Relaxed structures: BaSi4O9

In BaSi4O9, one Si atom in 8 (6-fold site) was replaced by Ga, In or Bi. All runs used one cell of 28 atoms, in which the atoms and the lattice relaxed.

BaSi4O9 (P-6c2), relaxed in LDA (GPAW):
{"group": "P-6c2", "cell": {"a": 6.465, "c": 9.389}, "sites": [["Ba", "2a", 0, 0, 0], ["O", "6k", 0.3984, 0.1421, 0.75], ["O", "12l", 0.1111, 0.4362, 0.1062], ["Si", "2c", "1/3", "2/3", 0], ["Si", "6k", 0.4526, 0.0312, 0.25]]}

BaSi4O9 (P-6c2), relaxed in vdW-DF-cx (SIESTA):
{"group": "P-6c2", "cell": {"a": 6.518, "c": 9.453}, "sites": [["Ba", "2a", 0, 0, 0], ["O", "6k", 0.3955, 0.141, 0.75], ["O", "12l", 0.11, 0.4351, 0.1059], ["Si", "2c", "1/3", "2/3", 0], ["Si", "6k", 0.4544, 0.0315, 0.25]]}

Ga substituting for Si (6-fold site) in BaSi4O9 (P-6c2), 1 in 8, relaxed in r2SCAN (VASP):
{"group": "P312", "cell": {"a": 6.603, "c": 9.556}, "sites": [["Ba", "1a", 0, 0, 0], ["Ba", "1b", 0, 0, 0.5], ["Ga", "1c", "1/3", "2/3", 0], ["O", "6l", 0.0898, 0.4212, 0.1159], ["O", "6l", 0.1148, 0.4416, 0.3958], ["O", "6l", 0.4077, 0.1447, 0.7321], ["Si", "1d", "1/3", "2/3", 0.5], ["Si", "6l", 0.4536, 0.0389, 0.2586]]}

Ga substituting for Si (6-fold site) in BaSi4O9 (P-6c2), 1 in 8, relaxed in PBEsol (VASP):
{"group": "P312", "cell": {"a": 6.589, "c": 9.594}, "sites": [["Ba", "1a", 0, 0, 0], ["Ba", "1b", 0, 0, 0.5], ["Ga", "1c", "1/3", "2/3", 0], ["O", "6l", 0.0908, 0.4183, 0.1151], ["O", "6l", 0.1147, 0.4388, 0.3963], ["O", "6l", 0.4053, 0.1424, 0.7325], ["Si", "1d", "1/3", "2/3", 0.5], ["Si", "6l", 0.4522, 0.0379, 0.2581]]}

Ga substituting for Si (6-fold site) in BaSi4O9 (P-6c2), 1 in 8, relaxed in LDA (GPAW):
{"group": "P312", "cell": {"a": 6.552, "c": 9.566}, "sites": [["Ba", "1a", 0, 0, 0], ["Ba", "1b", 0, 0, 0.5], ["Ga", "1c", "1/3", "2/3", 0], ["O", "6l", 0.0907, 0.4162, 0.1153], ["O", "6l", 0.1155, 0.4378, 0.3966], ["O", "6l", 0.404, 0.1408, 0.7318], ["Si", "1d", "1/3", "2/3", 0.5], ["Si", "6l", 0.4512, 0.0375, 0.2584]]}

Ga substituting for Si (6-fold site) in BaSi4O9 (P-6c2), 1 in 8, relaxed in vdW-DF-cx (SIESTA):
{"group": "P312", "cell": {"a": 6.607, "c": 9.63}, "sites": [["Ba", "1a", 0, 0, 0], ["Ba", "1b", 0, 0, 0.5], ["Ga", "1c", "1/3", "2/3", 0], ["O", "6l", 0.0897, 0.4169, 0.1146], ["O", "6l", 0.1146, 0.4367, 0.3968], ["O", "6l", 0.4011, 0.1398, 0.7314], ["Si", "1d", "1/3", "2/3", 0.5], ["Si", "6l", 0.4531, 0.0377, 0.2583]]}

In substituting for Si (6-fold site) in BaSi4O9 (P-6c2), 1 in 8, relaxed in r2SCAN (VASP):
{"group": "P312", "cell": {"a": 6.67, "c": 9.759}, "sites": [["Ba", "1a", 0, 0, 0], ["Ba", "1b", 0, 0, 0.5], ["In", "1c", "1/3", "2/3", 0], ["O", "6l", 0.0717, 0.4046, 0.1248], ["O", "6l", 0.1178, 0.4417, 0.3981], ["O", "6l", 0.4121, 0.1436, 0.7188], ["Si", "1d", "1/3", "2/3", 0.5], ["Si", "6l", 0.4521, 0.0441, 0.2675]]}

In substituting for Si (6-fold site) in BaSi4O9 (P-6c2), 1 in 8, relaxed in PBEsol (VASP):
{"group": "P312", "cell": {"a": 6.656, "c": 9.789}, "sites": [["Ba", "1a", 0, 0, 0], ["Ba", "1b", 0, 0, 0.5], ["In", "1c", "1/3", "2/3", 0], ["O", "6l", 0.0729, 0.4013, 0.1237], ["O", "6l", 0.1178, 0.439, 0.3985], ["O", "6l", 0.4098, 0.141, 0.7197], ["Si", "1d", "1/3", "2/3", 0.5], ["Si", "6l", 0.4505, 0.0431, 0.2667]]}

In substituting for Si (6-fold site) in BaSi4O9 (P-6c2), 1 in 8, relaxed in LDA (GPAW):
{"group": "P312", "cell": {"a": 6.605, "c": 9.741}, "sites": [["Ba", "1a", 0, 0, 0], ["Ba", "1b", 0, 0, 0.5], ["In", "1c", "1/3", "2/3", 0], ["O", "6l", 0.0753, 0.4016, 0.1227], ["O", "6l", 0.1183, 0.4379, 0.3985], ["O", "6l", 0.4078, 0.1394, 0.7207], ["Si", "1d", "1/3", "2/3", 0.5], ["Si", "6l", 0.4494, 0.0419, 0.2658]]}

In substituting for Si (6-fold site) in BaSi4O9 (P-6c2), 1 in 8, relaxed in vdW-DF-cx (SIESTA):
{"group": "P312", "cell": {"a": 6.676, "c": 9.811}, "sites": [["Ba", "1a", 0, 0, 0], ["Ba", "1b", 0, 0, 0.5], ["In", "1c", "1/3", "2/3", 0], ["O", "6l", 0.0705, 0.4001, 0.1225], ["O", "6l", 0.1182, 0.437, 0.3987], ["O", "6l", 0.4055, 0.1385, 0.7182], ["Si", "1d", "1/3", "2/3", 0.5], ["Si", "6l", 0.4517, 0.0431, 0.2668]]}

Bi substituting for Si (6-fold site) in BaSi4O9 (P-6c2), 1 in 8, spin-polarized, relaxed in r2SCAN (VASP):
{"group": "P312", "cell": {"a": 6.705, "c": 9.816}, "sites": [["Ba", "1a", 0, 0, 0], ["Ba", "1b", 0, 0, 0.5], ["Bi", "1c", "1/3", "2/3", 0], ["O", "6l", 0.0608, 0.3947, 0.126], ["O", "6l", 0.1196, 0.4402, 0.398], ["O", "6l", 0.4138, 0.143, 0.7165], ["Si", "1d", "1/3", "2/3", 0.5], ["Si", "6l", 0.4515, 0.0462, 0.2723]]}

Bi substituting for Si (6-fold site) in BaSi4O9 (P-6c2), 1 in 8, spin-polarized, relaxed in PBEsol (VASP):
{"group": "P312", "cell": {"a": 6.692, "c": 9.848}, "sites": [["Ba", "1a", 0, 0, 0], ["Ba", "1b", 0, 0, 0.5], ["Bi", "1c", "1/3", "2/3", 0], ["O", "6l", 0.0615, 0.391, 0.125], ["O", "6l", 0.1196, 0.4375, 0.3984], ["O", "6l", 0.4116, 0.1404, 0.7173], ["Si", "1d", "1/3", "2/3", 0.5], ["Si", "6l", 0.4498, 0.0454, 0.2715]]}

Bi substituting for Si (6-fold site) in BaSi4O9 (P-6c2), 1 in 8, spin-polarized, relaxed in LDA (GPAW):
{"group": "P312", "cell": {"a": 6.644, "c": 9.799}, "sites": [["Ba", "1a", 0, 0, 0], ["Ba", "1b", 0, 0, 0.5], ["Bi", "1c", "1/3", "2/3", 0], ["O", "6l", 0.0644, 0.3917, 0.1243], ["O", "6l", 0.1202, 0.4365, 0.3985], ["O", "6l", 0.4098, 0.1388, 0.7183], ["Si", "1d", "1/3", "2/3", 0.5], ["Si", "6l", 0.4487, 0.0442, 0.2707]]}

Bi substituting for Si (6-fold site) in BaSi4O9 (P-6c2), 1 in 8, spin-polarized, relaxed in vdW-DF-cx (SIESTA):
{"group": "P312", "cell": {"a": 6.726, "c": 9.861}, "sites": [["Ba", "1a", 0, 0, 0], ["Ba", "1b", 0, 0, 0.5], ["Bi", "1c", "1/3", "2/3", 0], ["O", "6l", 0.0539, 0.3872, 0.1236], ["O", "6l", 0.1213, 0.436, 0.3984], ["O", "6l", 0.4079, 0.1381, 0.7135], ["Si", "1d", "1/3", "2/3", 0.5], ["Si", "6l", 0.4515, 0.0461, 0.2727]]}
